Crystal record: HgGeSb2 (R-3m)

This crystal was derived from InSnSb2 (R-3m) by replacing Sn by Ge, then replacing In by Hg.

Method
Structure relaxed by r2SCAN in our DFT code. Relaxed separately: the hybrid HSE06 (our DFT code), PBEsol (our DFT code) and the machine-learned potential PET-OMat-S.

Computing times, on virtual CPUs of a shared AMD EPYC server
Method | k-points | One run
r2SCAN (our DFT code) | 10×10×10 | 44 s on 1 CPU
r2SCAN (VASP) | 10×10×10 | not given
PBEsol (our DFT code) | 10×10×10 | 39 s on 1 CPU
LAK (VASP) | 10×10×10 | not given
HSE06 (our DFT code) | 8×8×8 | 56 s on 6 CPUs
PET-OMat-S | n/a | under 1 s on 1 CPU
One run is the wall time to compute the 4-atom cell from scratch, at fixed geometry with those k-points, plus any analysis of its bands, orbitals and charges, which differs between methods.

HSE06 tends to make a metal's bands too wide and its moments too large, so a GGA is often nearer to measurement. The density of states is a broadened average over interpolated bands, and can be 20% or more from the value at the Fermi level itself.

Properties
Property | Method and value
Formation energy (eV/atom) | r2SCAN gives 0.182, HSE06 gives 0.174, PBEsol gives 0.100, PET-OMat-S gives 0.133
Volume per atom (Å³) | r2SCAN gives 25.43, HSE06 gives 25.22, PBEsol gives 24.69, PET-OMat-S gives 26.10
Bulk modulus (GPa) | HSE06 gives 61, PBEsol gives 65, PET-OMat-S gives 54
Density of states at E_F (states/eV per atom) | r2SCAN gives 0.50, HSE06 gives 0.43, PBEsol gives 0.50
Shear modulus (GPa) | PBEsol gives 24, PET-OMat-S gives 15
Debye temperature from elasticity (K) | PBEsol gives 189, PET-OMat-S gives 152

It has no band gap in r2SCAN. It has none in HSE06 either. LAK in the program VASP disagrees on the formation energy, giving 0.341 eV/atom.

Stability
At 0 K, r2SCAN finds no imaginary vibration at the zone centre. In r2SCAN it is unstable against its elements.

Structure
The crystal is trigonal (R-3m). Its primitive cell in JSON:
{"lattice_angstrom": [[-4.092, 0.0, 0.0], [2.046, -3.5438, 0.0], [2.046, 1.1813, 7.0146]], "species": ["Hg", "Ge", "Sb", "Sb"], "fractional": [[0.0, 0.0, 0.0], [0.0, 0.5, 0.5], [0.4866, 0.2433, 0.7298], [0.5134, 0.7567, 0.2702]]}